Relaxed structures: HfSnO4

In HfSnO4, every O atom was replaced by S or Se. Each began in the structure of HfSnO4, and the atoms and the lattice relaxed within its symmetry.

HfSnS4 (R-3m), unstable to distortion according to a learned potential, relaxed in PBE (VASP):
{"group": "R-3m", "cell": {"a": 4.451, "c": 23.286}, "sites": [["Hf", "3b", 0, 0, 0.5], ["S", "6c", 0, 0, 0.1448], ["S", "6c", 0, 0, 0.3874], ["Sn", "3a", 0, 0, 0]]}

HfSnSe4 (R-3m), unstable to distortion according to a learned potential, relaxed in PBE (VASP):
{"group": "R-3m", "cell": {"a": 4.625, "c": 24.481}, "sites": [["Hf", "3b", 0, 0, 0.5], ["Se", "6c", 0, 0, 0.1978], ["Se", "6c", 0, 0, 0.3876], ["Sn", "3a", 0, 0, 0]]}
